Relaxed structures: CaHgF2I2

Films of CaHgF2I2 with (11-20) faces were cut to different thicknesses. Each has the bulk's composition, and bare surfaces. Indices refer to the conventional cell of the ordered crystal (R-3m). The in-plane lattice was held at the bulk's, and all atoms relaxed.

CaHgF2I2 (R-3m), relaxed in PBEsol (Quantum ESPRESSO):
{"group": "R-3m", "cell": {"a": 3.901, "c": 34.07}, "sites": [["Ca", "3b", 0, 0, 0.5], ["F", "6c", 0, 0, 0.144], ["Hg", "3a", 0, 0, 0], ["I", "6c", 0, 0, 0.3888]]}

The (11-20) surface of CaHgF2I2 (R-3m), 3.9 Å film, relaxed in PBEsol (Quantum ESPRESSO):
12
Lattice="11.5793 0.0002 0 -1.3143 6.6275 0 0 0 14.9519" pbc="T T F"
I 9.427 1.458 6.164
I 0.838 5.17 6.164
F 6.294 1.903 6.448
F 3.971 4.725 6.448
Hg 0 0 6.527
Ca 5.79 0 7.365
Ca 5.133 3.314 7.587
Hg -0.657 3.314 8.425
F 4.628 1.411 8.504
F 5.637 5.217 8.504
I 1.495 1.856 8.788
I 8.77 4.771 8.788

The (11-20) surface of CaHgF2I2 (R-3m), 5.9 Å film, relaxed in PBEsol (Quantum ESPRESSO):
18
Lattice="11.5793 0.0002 0 -1.3143 6.6275 0 0 0 16.9038" pbc="T T F"
I 9.744 0.991 5.784
I 0.521 5.636 5.784
Hg -0.657 3.314 6.151
Ca 5.79 0 6.856
F 6.124 2.124 6.852
F 4.141 4.504 6.852
Hg 0 0 8.452
F 4.466 0.622 8.452
I 1.324 2.325 8.452
Ca 5.133 3.314 8.452
I 8.941 4.303 8.452
F 5.799 6.006 8.452
Ca 5.79 0 10.048
F 6.124 2.124 10.052
F 4.141 4.504 10.052
Hg -0.657 3.314 10.753
I 9.744 0.991 11.12
I 0.521 5.636 11.12

The (11-20) surface of CaHgF2I2 (R-3m), 7.8 Å film, relaxed in PBEsol (Quantum ESPRESSO):
24
Lattice="11.5793 0.0002 0 -1.3143 6.6275 0 0 0 18.8558" pbc="T T F"
I 9.482 1.556 5.61
I 0.783 5.072 5.61
Hg 0 0 5.966
F 6.122 2.085 6.789
F 4.143 4.542 6.789
Ca 5.79 0 7.138
Hg -0.657 3.314 7.974
I 1.479 1.751 8.218
I 8.787 4.877 8.218
Ca 5.133 3.314 8.309
F 4.612 0.849 8.746
F 5.653 5.779 8.746
F 6.31 2.465 10.11
F 3.955 4.163 10.11
Ca 5.79 0 10.547
I 9.444 1.563 10.638
I 0.821 5.065 10.638
Hg 0 0 10.882
Ca 5.133 3.314 11.718
F 4.8 1.228 12.067
F 5.465 5.399 12.067
Hg -0.657 3.314 12.89
I 1.44 1.758 13.246
I 8.825 4.87 13.246
